Tetragonal ScTi2Al4 from first principles

ScTi2Al4 was modelled from HfTi2Al4 (I4/mmm) by replacing Hf by Sc.

We optimised the atoms and lattice with plane-wave r2SCAN, keeping the symmetry. We then ran the hybrid HSE06 on the result. For comparison we relaxed it with PBEsol.

Computing times, on virtual CPUs of a shared AMD EPYC server
Method | k-points | One run
r2SCAN | 8×8×8 | 33 s on 1 CPU
PBEsol | 8×8×8 | 17 s on 1 CPU
HSE06 | 7×7×7 | 39 s on 4 CPUs
PBEsol+DMFT (w2dynamics) | 8×8×8 | not given
One run is the wall time to compute the 7-atom cell from scratch, at fixed geometry with those k-points, plus any analysis of its bands, orbitals and charges, which differs between methods. DMFT's k-points and times are for primitive cells, which can have fewer atoms, and one run covers its bands and all the iterations of its loop.

The resistivity is only the part that phonons cause in a perfect, ordered crystal, by the Boltzmann equation with harmonic phonons and no thermal expansion. In tests, half of 74 compounds measured 1.1 to 2 times r2SCAN's value, or 1.2 to 2.1 times PBEsol's, in part from their defects. A quarter measured more, carbides often several times as much, and a few about a third less than was computed. The mean over directions is the inverse of the mean conductivity, and is near a polycrystal's value. HSE06 tends to make a metal's bands too wide and its moments too large, so a GGA is often nearer to measurement. The density of states is a broadened average over interpolated bands, and can be 20% or more from the value at the Fermi level itself.

The crystal is tetragonal (I4/mmm). Its primitive cell in POSCAR format:
ScTi2Al4
1.0
-3.3635 3.3635 2.6975
3.3635 -3.3635 2.6975
3.3635 3.3635 -2.6975
Al Ti Sc
4 2 1
Direct
0.3018 0.3018 0.6037
0.6982 0.6982 0.3963
0.3018 0.6982 0
0.6982 0.3018 0
0.75 0.25 0.5
0.25 0.75 0.5
0 0 0

Property | r2SCAN | HSE06 | PBEsol
Formation energy (eV/atom) | −0.453 | n/a | −0.413
Volume per atom (Å³) | 17.44 | n/a | 17.18
Resistivity from phonons at 300 K (mean over directions), in μΩ cm | 28.8 | n/a | 31.4
Bulk modulus (GPa) | n/a | n/a | 104
Density of states at E_F (states/eV per atom) | 0.84 | 0.61 | 0.94
Shear modulus (GPa) | n/a | n/a | 68

It has no band gap in r2SCAN. It has none in HSE06 either. Dynamical mean-field theory (PBEsol+DMFT in w2dynamics; U = 3.7 eV and J = 0.57 eV on Ti d) describes the paramagnet at 600 K. Such results depend on U and J. The paramagnet is a Fermi liquid. It has a mass enhancement of 1.2 and no large unscreened d moment.

At 0 K, r2SCAN finds no imaginary vibration in a supercell of 56 atoms.